Crystal record: Ti4Hf2Ir4Co2AlGa3 (Fmm2)

Ti4Hf2Ir4Co2AlGa3 was modelled from Ti2MnIr2CoAl2 (P-4m2) by replacing Mn by Hf, then replacing 75% of the Al by Ga in an ordered pattern.

How was it computed?
Structure relaxed by r2SCAN in our DFT code. Relaxed separately: the hybrid HSE06 (our DFT code) and the machine-learned potential PET-OMat-S.

Computing times, on virtual CPUs of a shared AMD EPYC server
Method | k-points | One run
r2SCAN (our DFT code) | 6×6×6 | 2.5 min on 2 CPUs
r2SCAN (VASP) | 6×6×6 | not given
OFR2 (VASP) | 6×6×6 | not given
r2SCAN (our DFT code, second run) | 6×6×6 | 1.8 min on 2 CPUs
HSE06 (our DFT code) | 6×6×6 | 1.8 min on 16 CPUs
PET-OMat-S | n/a | under 1 s on 1 CPU
One run is the wall time to compute the 16-atom cell from scratch, at fixed geometry with those k-points, plus any analysis of its bands, orbitals and charges, which differs between methods.

The properties listed below are for a state with no moment on Co. HSE06 tends to make a metal's bands too wide and its moments too large, so a GGA is often nearer to measurement. The density of states is a broadened average over interpolated bands, and can be 20% or more from the value at the Fermi level itself.

What does the calculation predict?
Method | Formation energy (eV/atom) | Volume per atom (Å³) | Bulk modulus (GPa) | Density of states within 0.4 eV of E_F (states/eV per atom)
r2SCAN | −0.631 | 14.86 | n/a | 0.69
HSE06 | −0.649 | 14.75 | n/a | 0.39
PET-OMat-S | −0.622 | 15.26 | 164 | n/a

It has no band gap in r2SCAN. It has none in HSE06 either.

What is known of its stability?
At 0 K, PET-OMat-S finds no imaginary vibration in a supercell of 64 atoms.

Where are the atoms?
The crystal is orthorhombic, Fmm2 (No. 42), with a = 7.916 Å, b = 7.937 Å, c = 15.136 Å. Its sites are Ga 8b (1/4, 1/4, 0.1143), 4a (0, 0, 0.3858); Al 4a (0, 0, 0.8878); Ti 8b (1/4, 1/4, 0.3915), 4a (0, 0, 0.6098), 4a (0, 0, 0.1059); Hf 8c (0, 0.245, 0.2496); Co 8d (0.249, 0, 0.4998); Ir 8d (0.255, 0, 0.2509), 8c (0, 0.250, 0.4992).